Crystal record: Y2LaGaN (P4/mmm)

Y2LaGaN was built from Y2ScGaN (P4/mmm) by replacing Sc by La.

How was it computed?
Our DFT code relaxed the cell in r2SCAN, with our DFT code's soft PAW datasets, plane waves to 500 eV, Gaussian smearing of 0.1 eV. A copy was also relaxed with PBEsol (our DFT code).

Computing times, on virtual CPUs of a shared Intel Xeon server
Method | k-points | One run
r2SCAN (our DFT code) | 8×8×9 | 45 s on 1 CPU
PBEsol (our DFT code) | 8×8×9 | 50 s on 1 CPU
r2SCAN+SOC (our DFT code) | 8×8×9 | 2.8 min on 1 CPU
OFR2 (VASP) | 8×8×9 | not given
HSE06 (our DFT code) | 7×7×7 | 60 s on 4 CPUs
One run is the wall time to compute the 5-atom cell from scratch, at fixed geometry with those k-points, plus any analysis of its bands, orbitals and charges, which differs between methods.

The plasma energy is the unscreened one, from the bands' slopes on the Fermi surface, which was sampled on a fine grid of its own, and not on the k-mesh. It is not the plasmon's energy, which is shifted by transitions between bands. Among metals that have been measured, Drude fits to optical data mostly come within 10% of such values for simple and noble metals. They are up to about 40% lower for transition metals and their compounds, and lower still for strongly correlated ones. The mean over directions is a root mean square. The product ρλ of resistivity and mean free path follows from the Fermi surface alone, which was sampled on a fine grid of its own, and not on the k-mesh. It assumes one mean free path λ for all electrons, and gives neither ρ nor λ by itself. The smaller it is, the less resistivity a thin film's or wire's surfaces add. As a guide to real films it is rough: among metals that have been measured, fits to resistivity against thickness match it for some, and are larger for most, at times tenfold. The mean over directions is a harmonic one.

Where are the atoms?
The crystal is tetragonal, P4/mmm (No. 123), with a = 4.785 Å, c = 5.016 Å. Its sites are N 1b (0, 0, 1/2); La 1a (0, 0, 0); Ga 1c (1/2, 1/2, 0); Y 2e (0, 1/2, 1/2).

What is known of its stability?
At 0 K, the machine-learned potential PET-MAD-S 1.6 finds it unstable, with imaginary vibration in a supercell of 40 atoms (down to 75i cm⁻¹).

What does the calculation predict?
Property | r2SCAN | PBEsol
Formation energy (eV/atom) | −1.039 | −0.968
Volume per atom (Å³) | 22.97 | 22.25
Drude plasma energy (mean over directions), in eV | 3.16 | 3.25
Resistivity times mean free path, ρλ (mean over directions), in 10⁻¹⁶ Ω m² | 23.3 | 22.1

It has no band gap in r2SCAN, and the states at the Fermi level are mainly Y d and La d. It has none in HSE06 either.